Relaxed structures: Cs2PbCl6

Hydrostatic pressure was applied to Cs2PbCl6. The atoms and the lattice relaxed at each pressure.

Cs2PbCl6 (Fm-3m), at 1.5 GPa, relaxed in PBE (Quantum ESPRESSO):
{"group": "Fm-3m", "cell": {"a": 10.381}, "sites": [["Cl", "24e", 0, 0, 0.2466], ["Cs", "8c", 0.25, 0.25, 0.25], ["Pb", "4a", 0, 0, 0]]}

Cs2PbCl6 (Fm-3m), at 3 GPa, relaxed in PBE (Quantum ESPRESSO):
{"group": "Fm-3m", "cell": {"a": 10.137}, "sites": [["Cl", "24e", 0, 0, 0.2514], ["Cs", "8c", 0.25, 0.25, 0.25], ["Pb", "4a", 0, 0, 0]]}

Cs2PbCl6 (Fm-3m), at 6 GPa, relaxed in PBE (Quantum ESPRESSO):
{"group": "Fm-3m", "cell": {"a": 9.829}, "sites": [["Cl", "24e", 0, 0, 0.2571], ["Cs", "8c", 0.25, 0.25, 0.25], ["Pb", "4a", 0, 0, 0]]}
